Relaxed structures: GeO2

In GeO2, every Ge atom was replaced by C, Ti or Sn. Each began in the structure of GeO2, and the atoms and the lattice relaxed within its symmetry.

TiO2 (P6222), held on the lattice of GeO2, relaxed in PBE (VASP):
{"group": "P6_222", "cell": {"a": 5.426, "c": 5.941}, "sites": [["O", "6j", 0.1925, 0.385, 0.5], ["Ti", "3c", 0, 0.5, "2/3"]]}
